Relaxed structures: RuCoNiAl

The outermost plane of Al on both faces of a (100) film of RuCoNiAl was replaced by Ti, Ir or Pt. The film has 16 atoms in its cell. They relaxed, at the in-plane lattice that an earlier step gave it.

A (100) film of RuCoNiAl, about 7 Å thick, spin-polarized, relaxed in PBEsol:
16
Lattice="3.6123 0 0 0 7.3185 0 0 0 18.4184" pbc="T T F"
Al 1.806 3.714 6.465
Co 0 1.728 6.617
Ru 0 5.572 6.555
Ni 1.806 7.285 6.631
Ru 1.806 1.839 8.209
Ni 0 3.681 8.26
Co 1.806 5.484 8.282
Al 0 7.29 8.399
Al 1.806 3.631 10.019
Co 0 1.824 10.136
Ni 1.806 0.022 10.159
Ru 0 5.498 10.209
Ni 0 3.626 11.787
Co 1.806 5.387 11.802
Ru 1.806 1.913 11.863
Al 0 0.054 11.953

A (100) film of RuCoNiAl, about 7 Å thick, with Ti for the outermost Al, spin-polarized, relaxed in PBEsol:
16
Lattice="3.6123 0 0 0 7.3185 0 0 0 18.4885" pbc="T T F"
Ti 1.806 3.877 6.482
Ru 0 5.539 6.553
Co 0 1.664 6.659
Ni 1.806 7.267 6.671
Ru 1.806 1.838 8.21
Ni 0 3.677 8.257
Co 1.806 5.477 8.383
Al 0 7.254 8.46
Al 1.806 3.595 10.028
Co 0 1.818 10.105
Ni 1.806 0.018 10.231
Ru 0 5.497 10.279
Ni 0 3.608 11.818
Co 1.806 5.323 11.83
Ru 1.806 1.88 11.935
Ti 0 0.217 12.007

A (100) film of RuCoNiAl, about 7 Å thick, with Ir for the outermost Al, spin-polarized, relaxed in PBEsol:
16
Lattice="3.6123 0 0 0 7.3185 0 0 0 18.4885" pbc="T T F"
Co 0 1.847 6.55
Ir 1.806 3.738 6.59
Ru 0 5.531 6.561
Ni 1.806 7.264 6.615
Ru 1.806 1.812 8.22
Ni 0 3.663 8.313
Co 1.806 5.465 8.357
Al 0 7.272 8.38
Co 0 1.806 10.131
Al 1.806 3.613 10.109
Ni 1.806 0.004 10.176
Ru 0 5.471 10.269
Ir 0 0.079 11.898
Ru 1.806 1.872 11.928
Ni 0 3.605 11.873
Co 1.806 5.506 11.939

A (100) film of RuCoNiAl, about 7 Å thick, with Pt for the outermost Al, spin-polarized, relaxed in PBEsol:
16
Lattice="3.6123 0 0 0 7.3185 0 0 0 18.4885" pbc="T T F"
Pt 1.806 3.686 6.476
Co 0 1.744 6.605
Ru 0 5.623 6.586
Ni 1.806 7.287 6.613
Ru 1.806 1.806 8.262
Ni 0 3.676 8.284
Co 1.806 5.475 8.298
Al 0 7.295 8.437
Al 1.806 3.636 10.052
Ni 1.806 0.017 10.204
Co 0 1.816 10.19
Ru 0 5.466 10.227
Ru 1.806 1.963 11.903
Ni 0 3.628 11.876
Co 1.806 5.403 11.883
Pt 0 0.027 12.013
